Computed properties of Ca2PtH4 (I4/mmm)

This crystal was derived from Sr2PtH4 (I4/mmm) by replacing Sr by Ca.

How was it computed?
Structure relaxed by r2SCAN in our DFT code. Also run on that structure: RPA@r2SCAN (VASP). Relaxed separately: PBEsol (VASP).

Computing times, on virtual CPUs of a shared AMD EPYC server
Method | k-points | One run
r2SCAN (our DFT code) | 7×7×7 | 18 s on 1 CPU
PBEsol (VASP) | 7×7×7 | not given
r2SCAN+SOC (VASP) | 7×7×7 | not given
mBEEF (VASP) | 7×7×7 | not given
HSE06 (our DFT code) | 4×4×4 | 22 s on 1 CPU
B3PW91 (VASP) | 4×4×4 | not given
RPA@r2SCAN (VASP) | n/a | not given
One run is the wall time to compute the 7-atom cell from scratch, at fixed geometry with those k-points, plus any analysis of its bands, orbitals and charges, which differs between methods. Semilocal runs correct the energies, forces and stresses of HSE06 (our DFT code) and B3PW91 (VASP) for a coarse k-mesh, and a single run's time leaves them out. The RPA's time for a cell covers about twenty starts of its program, on the primitive cell and several k-meshes, which count as one run.

Spin-orbit coupling is left out of the properties listed below, though the crystal holds Pt. The RPA's numerical error is about 5 meV per atom in a crystal with a clear gap and 15 in one without, or at times three times that, so it doesn't resolve smaller differences.

Where are the atoms?
The crystal is tetragonal (I4/mmm). Its primitive cell in POSCAR format:
Ca2PtH4
1.0
0 -3.5558 0
-3.5558 0 0
1.7779 -1.7779 -6.7201
H Ca Pt
4 2 1
Direct
0.75 0.75 0.5
0.25 0.25 0.5
0.1223 0.8777 0.7555
0.8777 0.1223 0.2445
0.3523 0.6477 0.2954
0.6477 0.3523 0.7046
0 0 0

Ca has 8 H at 2.25 to 2.54 Å.

What does the calculation predict?
Property | Method and value
Band gap (eV) | r2SCAN gives 0.36, PBEsol gives 0.25
Formation energy (eV/atom) | r2SCAN gives −0.716, PBEsol gives −0.658, RPA@r2SCAN gives −0.642
Volume per atom (Å³) | r2SCAN gives 12.14, PBEsol gives 11.70
Bulk modulus (GPa) | PBEsol gives 59
Harmonic-mean electron mass (m_e) | r2SCAN gives 0.175
Harmonic-mean hole mass (m_e) | r2SCAN gives 0.33

In r2SCAN the gap is indirect; the valence edge is mainly Pt d and Pt s. The hybrid B3PW91 in the program VASP disagrees on the band gap, giving 1.01 eV.

What is known of its stability?
At 0 K, r2SCAN finds no imaginary vibration at the zone centre.